Monoclinic Sr3CaPt4Ga2 from first principles

This crystal was modelled from Ca2Pt2Ga (Immm) by replacing 75% of the Ca by Sr in an ordered pattern.

We optimised the atoms and lattice with plane-wave r2SCAN, keeping the symmetry. For comparison we relaxed it with the hybrid HISS, PBEsol and the machine-learned potential MACE-MPA-0.

Computing times, on virtual CPUs of a shared AMD EPYC server
Method | k-points | One run
r2SCAN | 6×6×5 | 3 min on 1 CPU
PBEsol | 6×6×5 | 2 min on 1 CPU
r2SCAN+SOC | 6×6×5 | 2.1 min on 4 CPUs
HISS | 6×6×5 | 1.9 min on 8 CPUs
MACE-MPA-0 | n/a | under 1 s on 1 CPU
One run is the wall time to compute the 10-atom cell from scratch, at fixed geometry with those k-points, plus any analysis of its bands, orbitals and charges, which differs between methods.

HISS tends to make a metal's bands too wide and its moments too large, so a GGA is often nearer to measurement. HISS is a doubly range-separated hybrid on PBE, with exact exchange only at middle range. The density of states is a broadened average over interpolated bands, and can be 20% or more from the value at the Fermi level itself.

The crystal is monoclinic (C2). Its primitive cell in POSCAR format:
Sr3CaPt4Ga2
1.0
-2.1377 2.873 -4.6985
2.1377 -2.873 -4.6985
-4.2744 -5.7452 0
Sr Ca Ga Pt
3 1 2 4
Direct
0.6957 0.6957 0
0.194 0.194 0.5
0.8044 0.8044 0.5
0.3131 0.3131 0
0.7491 0.2473 0.7501
0.2473 0.7491 0.2499
0.1275 0.8757 0.8784
0.6192 0.3742 0.3725
0.3742 0.6192 0.6275
0.8757 0.1275 0.1216

At 0 K, r2SCAN finds no imaginary vibration at the zone centre. Its r2SCAN energy of mixing from Ca2Pt2Ga and Sr2Pt2Ga in the Immm structure is +8 meV/atom.

Property | r2SCAN | HISS | PBEsol | MACE-MPA-0
Formation energy (eV/atom) | −0.936 | n/a | −0.837 | −0.871
Volume per atom (Å³) | 23.08 | 23.24 | 22.47 | 23.50
Bulk modulus (GPa) | n/a | n/a | 77 | 64
Density of states within 0.4 eV of E_F (states/eV per atom) | 0.41 | 0.33 | 0.45 | n/a
Shear modulus (GPa) | n/a | n/a | 35 | 31
Debye temperature from elasticity (K) | n/a | n/a | 230 | 221

It has no band gap in r2SCAN. It has none in HISS either.